Nd10CrGe2Si3 (Fmm2)

The starting structure is that of Ce10NiSi5 (Fmm2), with Ce replaced by Nd, Ni replaced by Cr, and the Si on one of its sites replaced by Ge.

VASP relaxed the atoms and the lattice in PBE, with PBE PAW potentials (Si, Cr_pv, Ge_d, Nd_3), a 520 eV cutoff, Gaussian smearing of 0.1 eV and 4×4×4 k-points along the computed cell's own vectors. The spins are collinear and spin–orbit coupling is left out, so no moment has an orbital part. An atom's moment is the part within a sphere round it, so the atoms' moments needn't add up to the cell's. In a test, such moments on V to Ni lay typically 0.2 to 0.4 μB from measured ordered moments.

Computing times, on virtual CPUs of a shared server
Method | k-points | Work | Runs | Total CPU time
PBE (VASP) | 4×4×4 | 1 cell of 16 atoms, relaxed | 3 | 2.3 h
A total includes any relaxation, mostly from another method's geometry, and further runs for band edges, spin states, other properties or references, whose cells and meshes can differ.

The 4f electrons of Nd are frozen in the core, as in Nd³⁺, so no computed moment includes theirs. By Hund's rules the free ion has 3.27 μB, from spin and orbit together, and a crystal's field can lower that. The PBE formation energy is against the pure elements, each relaxed by the same method, and has no fitted corrections. In a test on known compounds, such values lay typically 0.05 eV per atom from measured enthalpies, and over 0.18 in one case of ten. It doesn't show whether the crystal is stable against other compounds.

Net spin moment of the 16-atom cell, without the 4f electrons of Nd: PBE gives 0.95 μB
Formation energy: PBE gives −0.464 eV/atom
Volume: PBE gives 27.04 Å³ per atom

In PBE the state given has parallel spins, and no gap or one of under 0.1 eV. Its spins started with sizes of 3 μB on Cr. The crystal was relaxed from a start with parallel spins. No other order was tried, so the true one is left open. The relaxation kept the symmetry of the atoms and their starting spins. Any distortions of under 0.02 Å were then averaged out.

The crystal is orthorhombic (Fmm2). Its 16-atom cell in POSCAR format:
Nd10CrGe2Si3
1.0
0 7.0728 5.5914
5.469 0 5.5914
5.469 7.0728 0
Si Cr Ge Nd
3 1 2 10
Direct
0.88 0.88 0.12
0.6198 0.3897 0.3802
0.3897 0.6198 0.6103
0.1137 0.1137 0.8863
0.7499 0.7499 0.7501
0.2499 0.2499 0.2501
0.4843 0.0102 0.5157
0.0102 0.4843 0.9898
0.481 0.1843 0.8157
0.8208 0.5297 0.4703
0.9686 0.0249 0.3212
0.3146 0.6788 0.9751
0.5297 0.8208 0.1792
0.1843 0.481 0.519
0.0249 0.9686 0.6854
0.6788 0.3146 0.0314

Spin moments in μB, without the 4f electrons of Nd, in the same order of atoms:
PBE: 0.00 0.01 0.01 2.79 0.02 0.02 −0.20 −0.20 −0.11 −0.05 −0.10 −0.10 −0.05 −0.11 −0.10 −0.10